TaCdCu (P4/nmm)

TaCdCu was derived from TaAgCu (P4/nmm) by replacing Ag by Cd.

Structure relaxed by r2SCAN in the program VASP. Relaxed separately: PBEsol (GPAW) and the machine-learned potential PET-OMat-S.

Computing times, on virtual CPUs of a shared Intel Xeon server
Method | k-points | One run
r2SCAN (VASP) | 13×13×3 | not given
r2SCAN (GPAW) | 13×13×3 | 47 s on 8 CPUs
PBEsol (GPAW) | 13×13×3 | 98 s on 2 CPUs
TM (VASP) | 13×13×3 | not given
PET-OMat-S | n/a | under 1 s on 1 CPU
One run is the wall time to compute the 6-atom cell from scratch, at fixed geometry with those k-points, plus any analysis of its bands, orbitals and charges, which differs between methods.

The density of states is a broadened average over interpolated bands, and can be 20% or more from the value at the Fermi level itself.

The crystal is tetragonal, P4/nmm (No. 129, origin choice 1), with a = 2.867 Å, c = 12.193 Å. Its sites are Cu 2c (0, 1/2, 0.2451); Cd 2c (1/2, 0, 0.3992); Ta 2c (1/2, 0, 0.0929).

Property | r2SCAN | PBEsol | PET-OMat-S
Formation energy (eV/atom) | 0.078 | 0.058 | 0.071
Volume per atom (Å³) | 16.70 | 16.28 | 17.10
Density of states at E_F (states/eV per atom) | 0.54 | 0.57 | n/a

It has no band gap in r2SCAN.

At 0 K, PET-OMat-S finds it unstable against strain. In r2SCAN it is unstable against its elements.